Crystal record: Ba2Ag3Se2S2 (I4/mmm)

The starting structure is a calculated one from the Alexandria database (agm004487125).

Method
The geometry is from r2SCAN (VASP, 520 eV cutoff) under symmetry constraints. Single-point runs followed with the hybrid HSE06 (VASP). Values from PBEsol (Quantum ESPRESSO) and the machine-learned potential PET-MAD-S 1.6 follow a separate relaxation.

Computing times, on virtual CPUs of a shared Intel Xeon server
Method | k-points | One run
r2SCAN (VASP) | 7×7×7 | not given
r2SCAN (GPAW) | 7×7×7 | 8.4 min on 8 CPUs
PBEsol (Quantum ESPRESSO) | 7×7×7 | not given
HSE06 (VASP) | 6×6×6 | not given
PET-MAD-S 1.6 | n/a | under 1 s on 1 CPU
One run is the wall time to compute the 9-atom cell from scratch, at fixed geometry with those k-points, plus any analysis of its bands, orbitals and charges, which differs between methods. HSE06 (VASP) takes its exact exchange from every second k-point along each axis.

The formation energy's elemental references include the S8 molecule. HSE06 tends to make a metal's bands too wide and its moments too large, so a GGA is often nearer to measurement. The density of states is a broadened average over interpolated bands, and can be 20% or more from the value at the Fermi level itself.

Structure
Tetragonal, I4/mmm (No. 139), with a = 4.834 Å, c = 19.410 Å
S 4c (0, 1/2, 0)
Se 4e (0, 0, 0.1776)
Ag 2a (0, 0, 0), 4d (0, 1/2, 1/4)
Ba 4e (0, 0, 0.3936)

Properties
Property | r2SCAN | HSE06 | PBEsol | PET-MAD-S 1.6
Formation energy (eV/atom) | −1.116 | n/a | −0.954 | −1.137
Volume per atom (Å³) | 25.20 | n/a | 24.07 | 25.37
Bulk modulus (GPa) | n/a | n/a | n/a | 44
Density of states at E_F (states/eV per atom) | 0.22 | 0.11 | 0.23 | n/a

It has no band gap in r2SCAN, and the states at the Fermi level are mainly Ag d, S p and Se p. It has none in HSE06 either.

Stability
At 0 K, PET-MAD-S 1.6 finds no imaginary vibration in a supercell of 36 atoms.